Magnetic moments of MoMn4BP (Cmc21)

The starting structure is that of MoMn4SiC (Cmc21), with Si replaced by P, and C replaced by B.

VASP relaxed the atoms and the lattice in PBE, with PBE PAW potentials (B, P, Mn_pv, Mo_pv), a 520 eV cutoff, Gaussian smearing of 0.1 eV and 4×4×4 k-points along the computed cell's own vectors. The spins are collinear and spin–orbit coupling is left out, so no moment has an orbital part. An atom's moment is the part within a sphere round it, so the atoms' moments needn't add up to the cell's. In a test, such moments on V to Ni lay typically 0.2 to 0.4 μB from measured ordered moments.

Computing times, on virtual CPUs of a shared Intel Xeon server
Method | k-points | Work | Runs | Total CPU time
PBE (VASP) | 4×4×4 | 1 cell of 28 atoms, relaxed | 5 | 7.9 h
A total includes any relaxation, mostly from another method's geometry, and further runs for band edges, spin states, other properties or references, whose cells and meshes can differ.

The PBE formation energy is against the pure elements, each relaxed by the same method, and has no fitted corrections. In a test on known compounds, such values lay typically 0.05 eV per atom from measured enthalpies, and over 0.18 in one case of ten. It doesn't show whether the crystal is stable against other compounds.

The crystal is orthorhombic (Cmc21). Its 28-atom cell in POSCAR format:
MoMn4BP
1.0
5.1231 -3.9843 0
5.1231 3.9843 0
0 0 7.5963
B P Mn Mo
4 4 16 4
Direct
0.1826 0.8174 0.3682
0.8174 0.1826 0.8682
0.2028 0.7972 0.9553
0.7972 0.2028 0.4553
0.3332 0.1667 0.6705
0.8333 0.6668 0.6705
0.6668 0.8333 0.1705
0.1667 0.3332 0.1705
0.3123 0.9497 0.1641
0.0503 0.6877 0.1641
0.6877 0.0503 0.6641
0.9497 0.3123 0.6641
0.1348 0.1292 0.9175
0.8708 0.8652 0.9175
0.8652 0.8708 0.4175
0.1292 0.1348 0.4175
0.4392 0.5608 0.1648
0.5608 0.4392 0.6648
0.1191 0.8809 0.669
0.8809 0.1191 0.169
0.493 0.8073 0.844
0.1927 0.507 0.844
0.507 0.1927 0.344
0.8073 0.493 0.344
0.4921 0.8085 0.4836
0.1915 0.5079 0.4836
0.5079 0.1915 0.9836
0.8085 0.4921 0.9836

Spin moments in μB, in the same order of atoms:
PBE: 0.01 0.01 −0.04 −0.04 0.00 0.00 0.00 0.00 −0.96 −0.96 −0.96 −0.96 −0.62 −0.62 −0.62 −0.62 2.57 2.57 2.29 2.29 1.89 1.89 1.89 1.89 −0.41 −0.41 −0.41 −0.41

Property | Method and value
Net spin moment of the 28-atom cell | PBE gives 9.25 μB
Formation energy | PBE gives −0.308 eV/atom
Volume | PBE gives 11.08 Å³ per atom

In PBE the state given has antiparallel spins that don't cancel, and no gap or one of under 0.1 eV. Its spins started with sizes of 4 μB on Mn. The crystal was relaxed from a start with parallel spins. No other order was tried, so the true one is left open. The relaxation kept the symmetry of the atoms and their starting spins. Any distortions of under 0.02 Å were then averaged out.